Relaxed structures: Cu2GeSe3

Films of Cu2GeSe3 with (100) faces were cut to different thicknesses. Each has the bulk's composition, and bare surfaces. Indices refer to the conventional cell of the ordered crystal (Imm2). The in-plane lattice was held at the bulk's, and all atoms relaxed.

The (100) surface of Cu2GeSe3 (Imm2), 8.0 Å film, relaxed in PBEsol (VASP):
24
Lattice="11.6664 0 0 0 5.486 0 0 0 18.9747" pbc="T T F"
Se 1.954 2.755 6.243
Se 9.712 2.755 6.243
Se 5.833 2.829 6.37
Cu 3.824 3.828 7.1
Cu 7.843 3.828 7.1
Ge 0 3.405 7.373
Ge 5.833 1.48 8.278
Cu 1.866 1.745 8.407
Cu 9.801 1.745 8.407
Se 3.798 0.194 8.505
Se 7.868 0.194 8.505
Se 0 0.062 8.595
Se 5.833 2.805 10.38
Se 2.035 2.937 10.47
Se 9.631 2.937 10.47
Cu 3.967 4.488 10.568
Cu 7.699 4.488 10.568
Ge 0 4.223 10.697
Ge 5.833 0.662 11.602
Cu 2.01 1.085 11.875
Cu 9.657 1.085 11.875
Se 0 0.086 12.605
Se 3.879 0.012 12.732
Se 7.787 0.012 12.732
